Relaxed structures: LiCl

In LiCl, one Cl atom in 18 was replaced by Se or Br. All runs used one cell of 36 atoms, in which the atoms and the lattice relaxed.

LiCl (P3m1), relaxed in PBE (VASP):
{"group": "P3m1", "cell": {"a": 3.923, "c": 6.276}, "sites": [["Cl", "1b", "1/3", "2/3", 0.6215], ["Cl", "1c", "2/3", "1/3", 0.1215], ["Li", "1b", "1/3", "2/3", 0.0025], ["Li", "1c", "2/3", "1/3", 0.5026]]}

Se substituting for Cl in LiCl (P3m1), 1 in 18, spin-polarized, relaxed in PBE (VASP):
{"group": "R3m", "cell": {"a": 11.895, "c": 18.736}, "sites": [["Cl", "3a", 0, 0, 0.3482], ["Cl", "3a", 0, 0, 0.6849], ["Cl", "9b", 0.221, 0.1105, 0.5154], ["Cl", "9b", 0.2213, 0.4425, 0.8496], ["Cl", "9b", 0.2214, 0.4429, 0.516], ["Cl", "18c", 0.0002, 0.3382, 0.0153], ["Li", "3a", 0, 0, 0.2202], ["Li", "3a", 0, 0, 0.5551], ["Li", "3a", 0, 0, 0.8703], ["Li", "9b", 0.2146, 0.4292, 0.7209], ["Li", "9b", 0.2215, 0.443, 0.3876], ["Li", "9b", 0.2221, 0.1111, 0.3871], ["Li", "18c", 0.0002, 0.3351, 0.8881], ["Se", "3a", 0, 0, 0.027]]}

Br substituting for Cl in LiCl (P3m1), 1 in 18, relaxed in PBE (VASP):
{"group": "R3m", "cell": {"a": 11.814, "c": 18.906}, "sites": [["Br", "3a", 0, 0, 0.0154], ["Cl", "3a", 0, 0, 0.3481], ["Cl", "3a", 0, 0, 0.6815], ["Cl", "9b", 0.2212, 0.4424, 0.8503], ["Cl", "9b", 0.2215, 0.4429, 0.5135], ["Cl", "9b", 0.2221, 0.1111, 0.5148], ["Cl", "18c", 0.0017, 0.3336, 0.3484], ["Li", "3a", 0, 0, 0.2208], ["Li", "3a", 0, 0, 0.5542], ["Li", "3a", 0, 0, 0.8816], ["Li", "9b", 0.2168, 0.4336, 0.7244], ["Li", "9b", 0.222, 0.111, 0.3878], ["Li", "9b", 0.2221, 0.4442, 0.3872], ["Li", "18c", 0.0004, 0.3345, 0.2217]]}
